Relaxed structures: ScRh2NiB

Biaxial strain was applied to ScRh2NiB in the (110) plane. Positive strain is tensile. The atoms and the rest of the lattice relaxed, so that the only stress is the imposed one.

ScRh2NiB (P4/mmm), relaxed in rev-vdW-DF2 (VASP):
{"group": "P4/mmm", "cell": {"a": 4.107, "c": 3.869}, "sites": [["B", "1d", 0.5, 0.5, 0.5], ["Ni", "1c", 0.5, 0.5, 0], ["Rh", "2e", 0, 0.5, 0.5], ["Sc", "1a", 0, 0, 0]]}

ScRh2NiB (P4/mmm), -3% biaxial strain in the (110) plane, relaxed in r2SCAN (our DFT code):
{"group": "Cmmm", "cell": {"a": 5.623, "b": 5.959, "c": 3.741}, "sites": [["B", "2c", 0, 0.5, 0.5], ["Ni", "2b", 0, 0.5, 0], ["Rh", "4f", 0.25, 0.25, 0.5], ["Sc", "2a", 0, 0, 0]]}

ScRh2NiB (P4/mmm), -3% biaxial strain in the (110) plane, relaxed in PBEsol (our DFT code):
{"group": "Cmmm", "cell": {"a": 5.593, "b": 5.927, "c": 3.731}, "sites": [["B", "2c", 0, 0.5, 0.5], ["Ni", "2b", 0, 0.5, 0], ["Rh", "4f", 0.25, 0.25, 0.5], ["Sc", "2a", 0, 0, 0]]}

ScRh2NiB (P4/mmm), -3% biaxial strain in the (110) plane, relaxed in TM (VASP):
{"group": "Cmmm", "cell": {"a": 5.618, "b": 5.95, "c": 3.74}, "sites": [["B", "2c", 0, 0.5, 0.5], ["Ni", "2b", 0, 0.5, 0], ["Rh", "4f", 0.25, 0.25, 0.5], ["Sc", "2a", 0, 0, 0]]}

ScRh2NiB (P4/mmm), -3% biaxial strain in the (110) plane, relaxed in HSE06 (our DFT code):
{"group": "Cmmm", "cell": {"a": 5.601, "b": 5.923, "c": 3.74}, "sites": [["B", "2c", 0, 0.5, 0.5], ["Ni", "2b", 0, 0.5, 0], ["Rh", "4f", 0.25, 0.25, 0.5], ["Sc", "2a", 0, 0, 0]]}

ScRh2NiB (P4/mmm), -1.5% biaxial strain in the (110) plane, relaxed in r2SCAN (our DFT code):
{"group": "Cmmm", "cell": {"a": 5.71, "b": 5.873, "c": 3.799}, "sites": [["B", "2c", 0, 0.5, 0.5], ["Ni", "2b", 0, 0.5, 0], ["Rh", "4f", 0.25, 0.25, 0.5], ["Sc", "2a", 0, 0, 0]]}

ScRh2NiB (P4/mmm), -1.5% biaxial strain in the (110) plane, relaxed in PBEsol (our DFT code):
{"group": "Cmmm", "cell": {"a": 5.679, "b": 5.841, "c": 3.788}, "sites": [["B", "2c", 0, 0.5, 0.5], ["Ni", "2b", 0, 0.5, 0], ["Rh", "4f", 0.25, 0.25, 0.5], ["Sc", "2a", 0, 0, 0]]}

ScRh2NiB (P4/mmm), -1.5% biaxial strain in the (110) plane, relaxed in TM (VASP):
{"group": "Cmmm", "cell": {"a": 5.704, "b": 5.866, "c": 3.798}, "sites": [["B", "2c", 0, 0.5, 0.5], ["Ni", "2b", 0, 0.5, 0], ["Rh", "4f", 0.25, 0.25, 0.5], ["Sc", "2a", 0, 0, 0]]}

ScRh2NiB (P4/mmm), -1.5% biaxial strain in the (110) plane, relaxed in HSE06 (our DFT code):
{"group": "Cmmm", "cell": {"a": 5.688, "b": 5.844, "c": 3.798}, "sites": [["B", "2c", 0, 0.5, 0.5], ["Ni", "2b", 0, 0.5, 0], ["Rh", "4f", 0.25, 0.25, 0.5], ["Sc", "2a", 0, 0, 0]]}

ScRh2NiB (P4/mmm), +1.5% biaxial strain in the (110) plane, relaxed in r2SCAN (our DFT code):
{"group": "Cmmm", "cell": {"a": 5.731, "b": 5.884, "c": 3.915}, "sites": [["B", "2c", 0, 0.5, 0.5], ["Ni", "2b", 0, 0.5, 0], ["Rh", "4f", 0.25, 0.25, 0.5], ["Sc", "2a", 0, 0, 0]]}

ScRh2NiB (P4/mmm), +1.5% biaxial strain in the (110) plane, relaxed in PBEsol (our DFT code):
{"group": "Cmmm", "cell": {"a": 5.7, "b": 5.852, "c": 3.904}, "sites": [["B", "2c", 0, 0.5, 0.5], ["Ni", "2b", 0, 0.5, 0], ["Rh", "4f", 0.25, 0.25, 0.5], ["Sc", "2a", 0, 0, 0]]}

ScRh2NiB (P4/mmm), +1.5% biaxial strain in the (110) plane, relaxed in TM (VASP):
{"group": "Cmmm", "cell": {"a": 5.724, "b": 5.878, "c": 3.914}, "sites": [["B", "2c", 0, 0.5, 0.5], ["Ni", "2b", 0, 0.5, 0], ["Rh", "4f", 0.25, 0.25, 0.5], ["Sc", "2a", 0, 0, 0]]}

ScRh2NiB (P4/mmm), +1.5% biaxial strain in the (110) plane, relaxed in HSE06 (our DFT code):
{"group": "Cmmm", "cell": {"a": 5.713, "b": 5.861, "c": 3.913}, "sites": [["B", "2c", 0, 0.5, 0.5], ["Ni", "2b", 0, 0.5, 0], ["Rh", "4f", 0.25, 0.25, 0.5], ["Sc", "2a", 0, 0, 0]]}

ScRh2NiB (P4/mmm), +3% biaxial strain in the (110) plane, relaxed in r2SCAN (our DFT code):
{"group": "Cmmm", "cell": {"a": 5.673, "b": 5.971, "c": 3.973}, "sites": [["B", "2c", 0, 0.5, 0.5], ["Ni", "2b", 0, 0.5, 0], ["Rh", "4f", 0.25, 0.25, 0.5], ["Sc", "2a", 0, 0, 0]]}

ScRh2NiB (P4/mmm), +3% biaxial strain in the (110) plane, relaxed in PBEsol (our DFT code):
{"group": "Cmmm", "cell": {"a": 5.642, "b": 5.939, "c": 3.961}, "sites": [["B", "2c", 0, 0.5, 0.5], ["Ni", "2b", 0, 0.5, 0], ["Rh", "4f", 0.25, 0.25, 0.5], ["Sc", "2a", 0, 0, 0]]}

ScRh2NiB (P4/mmm), +3% biaxial strain in the (110) plane, relaxed in rev-vdW-DF2 (VASP):
{"group": "Cmmm", "cell": {"a": 5.681, "b": 5.982, "c": 3.985}, "sites": [["B", "2c", 0, 0.5, 0.5], ["Ni", "2b", 0, 0.5, 0], ["Rh", "4f", 0.25, 0.25, 0.5], ["Sc", "2a", 0, 0, 0]]}

ScRh2NiB (P4/mmm), +3% biaxial strain in the (110) plane, relaxed in TM (VASP):
{"group": "Cmmm", "cell": {"a": 5.666, "b": 5.965, "c": 3.972}, "sites": [["B", "2c", 0, 0.5, 0.5], ["Ni", "2b", 0, 0.5, 0], ["Rh", "4f", 0.25, 0.25, 0.5], ["Sc", "2a", 0, 0, 0]]}

ScRh2NiB (P4/mmm), +3% biaxial strain in the (110) plane, relaxed in HSE06 (our DFT code):
{"group": "Cmmm", "cell": {"a": 5.658, "b": 5.948, "c": 3.971}, "sites": [["B", "2c", 0, 0.5, 0.5], ["Ni", "2b", 0, 0.5, 0], ["Rh", "4f", 0.25, 0.25, 0.5], ["Sc", "2a", 0, 0, 0]]}

ScRh2NiB (P4/mmm), +3% biaxial strain in the (110) plane, other dimensions held, relaxed in r2SCAN (our DFT code):
{"group": "Cmmm", "cell": {"a": 5.797, "b": 5.971, "c": 3.973}, "sites": [["B", "2c", 0, 0.5, 0.5], ["Ni", "2b", 0, 0.5, 0], ["Rh", "4f", 0.25, 0.25, 0.5], ["Sc", "2a", 0, 0, 0]]}

ScRh2NiB (P4/mmm), +3% biaxial strain in the (110) plane, other dimensions held, relaxed in PBEsol (our DFT code):
{"group": "Cmmm", "cell": {"a": 5.766, "b": 5.939, "c": 3.961}, "sites": [["B", "2c", 0, 0.5, 0.5], ["Ni", "2b", 0, 0.5, 0], ["Rh", "4f", 0.25, 0.25, 0.5], ["Sc", "2a", 0, 0, 0]]}

ScRh2NiB (P4/mmm), +3% biaxial strain in the (110) plane, other dimensions held, relaxed in TM (VASP):
{"group": "Cmmm", "cell": {"a": 5.791, "b": 5.965, "c": 3.972}, "sites": [["B", "2c", 0, 0.5, 0.5], ["Ni", "2b", 0, 0.5, 0], ["Rh", "4f", 0.25, 0.25, 0.5], ["Sc", "2a", 0, 0, 0]]}

ScRh2NiB (P4/mmm), +3% biaxial strain in the (110) plane, other dimensions held, relaxed in HSE06 (our DFT code):
{"group": "Cmmm", "cell": {"a": 5.774, "b": 5.948, "c": 3.971}, "sites": [["B", "2c", 0, 0.5, 0.5], ["Ni", "2b", 0, 0.5, 0], ["Rh", "4f", 0.25, 0.25, 0.5], ["Sc", "2a", 0, 0, 0]]}
